Relaxed structures: Sc4PdNi3

In Sc4PdNi3, one Pd atom in 4 was replaced by Ag or Au. All runs used one cell of 32 atoms, in which the atoms and the lattice relaxed.

Sc4PdNi3 (R-3m), relaxed in HSE06:
{"group": "R-3m", "cell": {"a": 4.518, "c": 22.152}, "sites": [["Ni", "3a", 0, 0, 0], ["Ni", "6c", 0, 0, 0.25], ["Pd", "3b", 0, 0, 0.5], ["Sc", "6c", 0, 0, 0.1219], ["Sc", "6c", 0, 0, 0.3722]]}

Sc4PdNi3 (R-3m), relaxed in HSE03:
{"group": "R-3m", "cell": {"a": 4.521, "c": 22.162}, "sites": [["Ni", "3a", 0, 0, 0], ["Ni", "6c", 0, 0, 0.2501], ["Pd", "3b", 0, 0, 0.5], ["Sc", "6c", 0, 0, 0.1219], ["Sc", "6c", 0, 0, 0.3722]]}

Ag substituting for Pd in Sc4PdNi3 (R-3m), 1 in 4, relaxed in r2SCAN:
{"group": "R-3m", "cell": {"a": 9.035, "c": 22.151}, "sites": [["Ag", "3b", 0, 0, 0.5], ["Ni", "3a", 0, 0, 0], ["Ni", "6c", 0, 0, 0.2504], ["Ni", "9e", 0, 0.5, 0], ["Ni", "18h", 0.001, 0.5005, 0.7496], ["Pd", "9d", 0, 0.5, 0.5], ["Sc", "6c", 0, 0, 0.1217], ["Sc", "6c", 0, 0, 0.371], ["Sc", "18h", 0.0012, 0.5006, 0.6279], ["Sc", "18h", 0.0044, 0.5022, 0.8787]]}

Ag substituting for Pd in Sc4PdNi3 (R-3m), 1 in 4, relaxed in PBEsol:
{"group": "R-3m", "cell": {"a": 8.964, "c": 21.962}, "sites": [["Ag", "3b", 0, 0, 0.5], ["Ni", "3a", 0, 0, 0], ["Ni", "6c", 0, 0, 0.2498], ["Ni", "9e", 0, 0.5, 0], ["Ni", "18h", 0.0009, 0.5004, 0.7501], ["Pd", "9d", 0, 0.5, 0.5], ["Sc", "6c", 0, 0, 0.1217], ["Sc", "6c", 0, 0, 0.3709], ["Sc", "18h", 0.0012, 0.5006, 0.628], ["Sc", "18h", 0.0043, 0.5022, 0.8787]]}

Ag substituting for Pd in Sc4PdNi3 (R-3m), 1 in 4, relaxed in HSE06:
{"group": "R-3m", "cell": {"a": 9.058, "c": 22.21}, "sites": [["Ag", "3a", 0, 0, 0], ["Ni", "3b", 0, 0, 0.5], ["Ni", "6c", 0, 0, 0.2498], ["Ni", "9d", 0, 0.5, 0.5], ["Ni", "18h", 0.002, 0.501, 0.2496], ["Pd", "9e", 0, 0.5, 0], ["Sc", "6c", 0, 0, 0.1291], ["Sc", "6c", 0, 0, 0.3784], ["Sc", "18h", 0.0014, 0.5007, 0.128], ["Sc", "18h", 0.0046, 0.5023, 0.3789]]}

Ag substituting for Pd in Sc4PdNi3 (R-3m), 1 in 4, relaxed in HSE03:
{"group": "R-3m", "cell": {"a": 9.063, "c": 22.221}, "sites": [["Ag", "3a", 0, 0, 0], ["Ni", "3b", 0, 0, 0.5], ["Ni", "6c", 0, 0, 0.2498], ["Ni", "9d", 0, 0.5, 0.5], ["Ni", "18h", 0.0016, 0.5008, 0.2496], ["Pd", "9e", 0, 0.5, 0], ["Sc", "6c", 0, 0, 0.1292], ["Sc", "6c", 0, 0, 0.3784], ["Sc", "18h", 0.0014, 0.5007, 0.128], ["Sc", "18h", 0.0047, 0.5024, 0.3788]]}

Au substituting for Pd in Sc4PdNi3 (R-3m), 1 in 4, relaxed in r2SCAN:
{"group": "R-3m", "cell": {"a": 9.032, "c": 22.146}, "sites": [["Au", "3a", 0, 0, 0], ["Ni", "3b", 0, 0, 0.5], ["Ni", "6c", 0, 0, 0.2496], ["Ni", "9d", 0, 0.5, 0.5], ["Ni", "18h", 0.0017, 0.5008, 0.2494], ["Pd", "9e", 0, 0.5, 0], ["Sc", "6c", 0, 0, 0.1287], ["Sc", "6c", 0, 0, 0.3784], ["Sc", "18h", 0.0012, 0.5006, 0.1279], ["Sc", "18h", 0.0034, 0.5017, 0.3786]]}

Au substituting for Pd in Sc4PdNi3 (R-3m), 1 in 4, relaxed in PBEsol:
{"group": "R-3m", "cell": {"a": 8.962, "c": 21.958}, "sites": [["Au", "3b", 0, 0, 0.5], ["Ni", "3a", 0, 0, 0], ["Ni", "6c", 0, 0, 0.2499], ["Ni", "9e", 0, 0.5, 0], ["Ni", "18h", 0.0013, 0.5006, 0.7501], ["Pd", "9d", 0, 0.5, 0.5], ["Sc", "6c", 0, 0, 0.1216], ["Sc", "6c", 0, 0, 0.3711], ["Sc", "18h", 0.0012, 0.5006, 0.628], ["Sc", "18h", 0.0035, 0.5018, 0.8786]]}

Au substituting for Pd in Sc4PdNi3 (R-3m), 1 in 4, relaxed in HSE06:
{"group": "R-3m", "cell": {"a": 9.054, "c": 22.197}, "sites": [["Au", "3b", 0, 0, 0.5], ["Ni", "3a", 0, 0, 0], ["Ni", "6c", 0, 0, 0.2504], ["Ni", "9e", 0, 0.5, 0], ["Ni", "18h", 0.0015, 0.5007, 0.7498], ["Pd", "9d", 0, 0.5, 0.5], ["Sc", "6c", 0, 0, 0.1215], ["Sc", "6c", 0, 0, 0.3714], ["Sc", "18h", 0.0014, 0.5007, 0.628], ["Sc", "18h", 0.0034, 0.5017, 0.8786]]}

Au substituting for Pd in Sc4PdNi3 (R-3m), 1 in 4, relaxed in HSE03:
{"group": "R-3m", "cell": {"a": 9.059, "c": 22.208}, "sites": [["Au", "3b", 0, 0, 0.5], ["Ni", "3a", 0, 0, 0], ["Ni", "6c", 0, 0, 0.2504], ["Ni", "9e", 0, 0.5, 0], ["Ni", "18h", 0.0014, 0.5007, 0.7497], ["Pd", "9d", 0, 0.5, 0.5], ["Sc", "6c", 0, 0, 0.1215], ["Sc", "6c", 0, 0, 0.3713], ["Sc", "18h", 0.0014, 0.5007, 0.628], ["Sc", "18h", 0.0034, 0.5017, 0.8786]]}
